MgHg2Be2Te5 (Imm2)

This crystal was derived from MgHg2Zn2Te5 (Imm2; itself made from MgHg4Te5 by substitution) by replacing Zn by Be.

How was it computed?
HSE06: hybrid DFT (VASP), gave the structure
r2SCAN: meta-GGA DFT (VASP), relaxed for itself
SevenNet-0+D3(BJ): machine-learned potential, relaxed for itself
SCAN: meta-GGA DFT (VASP), at the HSE06 geometry

Computing times, on virtual CPUs of a shared Intel Xeon server
Method | k-points | One run
HSE06 (VASP) | 3×3×3 | 5.1 min on 6 CPUs
r2SCAN (VASP) | 6×6×6 | 3.4 min on 8 CPUs
TASK (VASP) | 6×6×6 | 3.2 min on 4 CPUs
SCAN (VASP) | 6×6×6 | 29 min on 4 CPUs
r2SCANh (VASP) | 3×3×3 | 92 s on 8 CPUs
SevenNet-0+D3(BJ) | n/a | under 1 s on 1 CPU
One run is the wall time to compute the 10-atom cell from scratch, at fixed geometry with those k-points, plus any analysis of its bands, orbitals and charges, which differs between methods. Semilocal runs correct the energies, forces and stresses of HSE06 (VASP) for a coarse k-mesh, and a single run's time leaves them out.

Spin-orbit coupling is left out of the properties listed below, though the crystal holds Hg and Te. The HSE06 k-mesh is coarse, which can put its gap about 0.1 eV off.

Where are the atoms?
Orthorhombic, Imm2 (No. 44), with a = 4.301 Å, b = 4.316 Å, c = 31.729 Å
Mg 2a (0, 0, 0.5116)
Be 2a (0, 0, 0.6911), 2a (0, 0, 0.1078)
Te 2b (0, 1/2, 0.2315), 2b (1/2, 0, 0.1496), 2b (0, 1/2, 0.0669), 2b (0, 1/2, 0.4577), 2b (1/2, 0, 0.3447)
Hg 2a (0, 0, 0.9008), 2a (0, 0, 0.2881)

Mg has 4 Te at 2.75 to 2.78 Å; Be has 4 Te at 2.50 to 2.53 Å; Hg has 4 Te at 2.80 to 2.81 Å.

What does the calculation predict?
Property | Method and value
Band gap (eV) | HSE06 gives 1.37, r2SCAN gives 0.94, SCAN gives 0.65
Formation energy (eV/atom) | HSE06 gives −0.446, r2SCAN gives −0.410, SevenNet-0+D3(BJ) gives −0.294
Volume per atom (Å³) | HSE06 gives 29.45, r2SCAN gives 29.69, SevenNet-0+D3(BJ) gives 28.74
Harmonic-mean electron mass (m_e) | r2SCAN gives 0.125
Harmonic-mean hole mass (m_e) | r2SCAN gives 0.26

In HSE06 the gap is direct; the valence edge is mainly Te p; the conduction edge is mainly Te s and Hg s.

What is known of its stability?
At 0 K, SevenNet-0+D3(BJ) finds a vibration that is very soft or unstable.